Crystal record: CsKPdSi2 (P-6m2)

CsKPdSi2 was derived from RbKPdC2 (P3m1) by replacing Rb by Cs, then replacing C by Si.

HSE06: hybrid DFT (our DFT code), gave the structure
r2SCAN: meta-GGA DFT (our DFT code), relaxed for itself
MACE-MPA-0: machine-learned potential, relaxed for itself
PBEsol: plane-wave DFT (our DFT code), relaxed for itself

Computing times, on virtual CPUs of a shared AMD EPYC server
Method | k-points | One run
HSE06 (our DFT code) | 5×5×5 | 60 s on 2 CPUs
HSE06 (VASP) | 3×3×3 | not given
PBEsol (our DFT code) | 5×5×5 | 23 s on 1 CPU
r2SCAN (our DFT code) | 5×5×5 | 36 s on 1 CPU
MACE-MPA-0 | n/a | under 1 s on 1 CPU
One run is the wall time to compute the 5-atom cell from scratch, at fixed geometry with those k-points, plus any analysis of its bands, orbitals and charges, which differs between methods. Semilocal runs correct the energies, forces and stresses of HSE06 (VASP) for a coarse k-mesh, and a single run's time leaves them out.

An atom moved by 1.1 Å as the cell relaxed, so its bonds may not be those that it was built with.

The crystal is hexagonal (P-6m2). Its primitive cell in extended XYZ format, in Å:
5
Lattice="5.9969 0 0 -2.9985 5.1935 0 0 0 6.7017" pbc="T T T"
Si 2.998 1.731 5.585
Si 2.998 1.731 3.479
K 0 3.462 4.532
Cs 0 0 1.181
Pd 2.998 1.731 1.181

K has 6 Si at 3.62 Å.

At 0 K, HSE06 finds no imaginary vibration at the zone centre, though MACE-MPA-0 finds it unstable, with imaginary vibration at the zone centre (down to 27i cm⁻¹).

Property | HSE06 | r2SCAN | MACE-MPA-0 | PBEsol
Band gap (eV) | 0.98 | 0.64 | n/a | 0.48
Formation energy (eV/atom) | −0.066 | −0.056 | 0.081 | 0.032
Volume per atom (Å³) | 41.74 | 41.10 | 40.49 | 39.66
Bulk modulus (GPa) | n/a | n/a | n/a | 20
Harmonic-mean electron mass (m_e) | n/a | 0.342 | n/a | 0.340
Shear modulus (GPa) | n/a | n/a | n/a | 9
Highest TO phonon at Γ (cm⁻¹) | 668 | 658 | 594 | 646

In HSE06 the gap is nearly direct. MS2 in the program GPAW has no result, as it didn't converge within the allowed steps.